Relaxed structures: SrCaTi2O6

Biaxial strain was applied to SrCaTi2O6 in the (001) plane. Positive strain is tensile. Indices refer to the conventional cell of the ordered crystal (Cmmm). On the tetragonal axes of the simpler crystal in which Ca and Sr aren't told apart, (001) is of the type {001}. The atoms and the rest of the lattice relaxed, so that the only stress is the imposed one.

SrCaTi2O6 (Cmmm), unstable to distortion according to a learned potential, relaxed in RPBE+U (our DFT code):
{"group": "Cmmm", "cell": {"a": 7.805, "b": 7.902, "c": 3.984}, "sites": [["Ca", "2d", 0, 0, 0.5], ["O", "4f", 0.25, 0.25, 0.5], ["O", "4g", 0.2053, 0, 0], ["O", "4i", 0, 0.2896, 0], ["Sr", "2c", 0, 0.5, 0.5], ["Ti", "4e", 0.25, 0.25, 0]]}

SrCaTi2O6 (Cmmm), -2% biaxial strain in the (001) plane, relaxed in r2SCAN (our DFT code):
{"group": "Cmmm", "cell": {"a": 7.507, "b": 7.592, "c": 3.968}, "sites": [["Ca", "2d", 0, 0, 0.5], ["O", "4f", 0.25, 0.25, 0.5], ["O", "4g", 0.1997, 0, 0], ["O", "4i", 0, 0.2951, 0], ["Sr", "2c", 0, 0.5, 0.5], ["Ti", "4e", 0.25, 0.25, 0]]}

SrCaTi2O6 (Cmmm), -2% biaxial strain in the (001) plane, relaxed in PBE (VASP):
{"group": "Cmmm", "cell": {"a": 7.573, "b": 7.66, "c": 4.001}, "sites": [["Ca", "2d", 0, 0, 0.5], ["O", "4f", 0.25, 0.25, 0.5], ["O", "4g", 0.1996, 0, 0], ["O", "4i", 0, 0.2952, 0], ["Sr", "2c", 0, 0.5, 0.5], ["Ti", "4e", 0.25, 0.25, 0]]}

SrCaTi2O6 (Cmmm), -2% biaxial strain in the (001) plane, relaxed in RPBE+U (our DFT code):
{"group": "Cmmm", "cell": {"a": 7.649, "b": 7.744, "c": 4.045}, "sites": [["Ca", "2d", 0, 0, 0.5], ["O", "4f", 0.25, 0.25, 0.5], ["O", "4g", 0.1989, 0, 0], ["O", "4i", 0, 0.2963, 0], ["Sr", "2c", 0, 0.5, 0.5], ["Ti", "4e", 0.25, 0.25, 0]]}

SrCaTi2O6 (Cmmm), -1% biaxial strain in the (001) plane, relaxed in r2SCAN (our DFT code):
{"group": "Cmmm", "cell": {"a": 7.584, "b": 7.67, "c": 3.938}, "sites": [["Ca", "2d", 0, 0, 0.5], ["O", "4f", 0.25, 0.25, 0.5], ["O", "4g", 0.2038, 0, 0], ["O", "4i", 0, 0.2909, 0], ["Sr", "2c", 0, 0.5, 0.5], ["Ti", "4e", 0.25, 0.25, 0]]}

SrCaTi2O6 (Cmmm), -1% biaxial strain in the (001) plane, relaxed in PBE (VASP):
{"group": "Cmmm", "cell": {"a": 7.65, "b": 7.738, "c": 3.97}, "sites": [["Ca", "2d", 0, 0, 0.5], ["O", "4f", 0.25, 0.25, 0.5], ["O", "4g", 0.2036, 0, 0], ["O", "4i", 0, 0.2911, 0], ["Sr", "2c", 0, 0.5, 0.5], ["Ti", "4e", 0.25, 0.25, 0]]}

SrCaTi2O6 (Cmmm), -1% biaxial strain in the (001) plane, relaxed in RPBE+U (our DFT code):
{"group": "Cmmm", "cell": {"a": 7.727, "b": 7.823, "c": 4.013}, "sites": [["Ca", "2d", 0, 0, 0.5], ["O", "4f", 0.25, 0.25, 0.5], ["O", "4g", 0.2022, 0, 0], ["O", "4i", 0, 0.2928, 0], ["Sr", "2c", 0, 0.5, 0.5], ["Ti", "4e", 0.25, 0.25, 0]]}

SrCaTi2O6 (Cmmm), +1% biaxial strain in the (001) plane, relaxed in r2SCAN (our DFT code):
{"group": "Cmmm", "cell": {"a": 7.737, "b": 7.825, "c": 3.883}, "sites": [["Ca", "2d", 0, 0, 0.5], ["O", "4f", 0.25, 0.25, 0.5], ["O", "4g", 0.2118, 0, 0], ["O", "4i", 0, 0.2828, 0], ["Sr", "2c", 0, 0.5, 0.5], ["Ti", "4e", 0.25, 0.25, 0]]}

SrCaTi2O6 (Cmmm), +1% biaxial strain in the (001) plane, relaxed in PBE (VASP):
{"group": "Cmmm", "cell": {"a": 7.805, "b": 7.894, "c": 3.915}, "sites": [["Ca", "2d", 0, 0, 0.5], ["O", "4f", 0.25, 0.25, 0.5], ["O", "4g", 0.2108, 0, 0], ["O", "4i", 0, 0.2837, 0], ["Sr", "2c", 0, 0.5, 0.5], ["Ti", "4e", 0.25, 0.25, 0]]}

SrCaTi2O6 (Cmmm), +1% biaxial strain in the (001) plane, relaxed in RPBE+U (our DFT code):
{"group": "Cmmm", "cell": {"a": 7.883, "b": 7.981, "c": 3.956}, "sites": [["Ca", "2d", 0, 0, 0.5], ["O", "4f", 0.25, 0.25, 0.5], ["O", "4g", 0.2081, 0, 0], ["O", "4i", 0, 0.2867, 0], ["Sr", "2c", 0, 0.5, 0.5], ["Ti", "4e", 0.25, 0.25, 0]]}

SrCaTi2O6 (Cmmm), +2% biaxial strain in the (001) plane, relaxed in r2SCAN (our DFT code):
{"group": "Cmmm", "cell": {"a": 7.813, "b": 7.902, "c": 3.859}, "sites": [["Ca", "2d", 0, 0, 0.5], ["O", "4f", 0.25, 0.25, 0.5], ["O", "4g", 0.2155, 0, 0], ["O", "4i", 0, 0.279, 0], ["Sr", "2c", 0, 0.5, 0.5], ["Ti", "4e", 0.25, 0.25, 0]]}

SrCaTi2O6 (Cmmm), +2% biaxial strain in the (001) plane, relaxed in PBE (VASP):
{"group": "Cmmm", "cell": {"a": 7.882, "b": 7.972, "c": 3.891}, "sites": [["Ca", "2d", 0, 0, 0.5], ["O", "4f", 0.25, 0.25, 0.5], ["O", "4g", 0.2142, 0, 0], ["O", "4i", 0, 0.2803, 0], ["Sr", "2c", 0, 0.5, 0.5], ["Ti", "4e", 0.25, 0.25, 0]]}

SrCaTi2O6 (Cmmm), +2% biaxial strain in the (001) plane, relaxed in RPBE+U (our DFT code):
{"group": "Cmmm", "cell": {"a": 7.961, "b": 8.06, "c": 3.93}, "sites": [["Ca", "2d", 0, 0, 0.5], ["O", "4f", 0.25, 0.25, 0.5], ["O", "4g", 0.2106, 0, 0], ["O", "4i", 0, 0.2841, 0], ["Sr", "2c", 0, 0.5, 0.5], ["Ti", "4e", 0.25, 0.25, 0]]}

SrCaTi2O6 (Cmmm), +2% biaxial strain in the (001) plane, other dimensions held, relaxed in r2SCAN (our DFT code):
{"group": "Cmmm", "cell": {"a": 7.813, "b": 7.902, "c": 3.909}, "sites": [["Ca", "2d", 0, 0, 0.5], ["O", "4f", 0.25, 0.25, 0.5], ["O", "4g", 0.2144, 0, 0], ["O", "4i", 0, 0.2805, 0], ["Sr", "2c", 0, 0.5, 0.5], ["Ti", "4e", 0.25, 0.25, 0]]}

SrCaTi2O6 (Cmmm), +2% biaxial strain in the (001) plane, other dimensions held, relaxed in PBE (VASP):
{"group": "Cmmm", "cell": {"a": 7.882, "b": 7.972, "c": 3.942}, "sites": [["Ca", "2d", 0, 0, 0.5], ["O", "4f", 0.25, 0.25, 0.5], ["O", "4g", 0.2131, 0, 0], ["O", "4i", 0, 0.2817, 0], ["Sr", "2c", 0, 0.5, 0.5], ["Ti", "4e", 0.25, 0.25, 0]]}

SrCaTi2O6 (Cmmm), +2% biaxial strain in the (001) plane, other dimensions held, relaxed in RPBE+U (our DFT code):
{"group": "Cmmm", "cell": {"a": 7.961, "b": 8.06, "c": 3.983}, "sites": [["Ca", "2d", 0, 0, 0.5], ["O", "4f", 0.25, 0.25, 0.5], ["O", "4g", 0.21, 0, 0], ["O", "4i", 0, 0.285, 0], ["Sr", "2c", 0, 0.5, 0.5], ["Ti", "4e", 0.25, 0.25, 0]]}
